Computed properties of Cs3Au2I (C2/m)

Cs3Au2I was modelled from Cs3Au2I (Immm) by rearranging the I and Au atoms into a pattern of space group C2/m.

Method
The geometry is from HSE06 (VASP, 450 eV cutoff) under symmetry constraints. Values from r2SCAN (VASP), the machine-learned potential PET-MAD-S 1.6 and PBEsol (GPAW) follow a separate relaxation.

Computing times, on virtual CPUs of a shared Intel Xeon server
Method | k-points | One run
HSE06 (VASP) | 2×2×2 | not given
PBEsol (GPAW) | 4×4×3 | 3 min on 6 CPUs
r2SCAN (VASP) | 4×4×3 | not given
HLE17 (VASP) | 4×4×3 | not given
PET-MAD-S 1.6 | n/a | under 1 s on 1 CPU
One run is the wall time to compute the 12-atom cell from scratch, at fixed geometry with those k-points, plus any analysis of its bands, orbitals and charges, which differs between methods. Semilocal runs correct the energies, forces and stresses of HSE06 (VASP) for a coarse k-mesh, and a single run's time leaves them out.

Spin-orbit coupling is left out of the properties listed below, though the crystal holds I. The formation energy's elemental references include the I2 molecule. The HSE06 k-mesh is coarse, which can put its gap about 0.05 eV off.

Structure
The crystal is monoclinic (C2/m). Its primitive cell in extended XYZ format, in Å:
12
Lattice="-2.6707 -3.7977 -8.0641 2.6963 3.7977 -8.0556 5.3766 -7.6022 0.0086" pbc="T T T"
I 2.704 -7.601 -8.057
I 5.383 -3.803 -5.363
Au 2.699 -0.002 -8.031
Au 0.011 -3.799 -5.398
Au 5.391 -3.803 -10.738
Au 0.019 -3.799 -10.746
Cs 0.035 -0.064 -0.055
Cs 2.667 -3.738 -8.111
Cs 2.606 -3.821 -2.682
Cs 0.104 0.02 -10.746
Cs 0.043 -0.064 -5.318
Cs 2.675 -3.738 -13.374

Properties
Property | HSE06 | r2SCAN | PET-MAD-S 1.6 | PBEsol
Band gap (eV) | 3.44 | 3.23 | n/a | 2.87
Formation energy (eV/atom) | −0.752 | −0.834 | −0.819 | −0.655
Volume per atom (Å³) | 54.83 | 51.99 | 50.48 | 49.05
Bulk modulus (GPa) | n/a | n/a | 9 | n/a

In HSE06 the valence edge is mainly Au s.

Stability
At 0 K, PET-MAD-S 1.6 finds no imaginary vibration at the zone centre.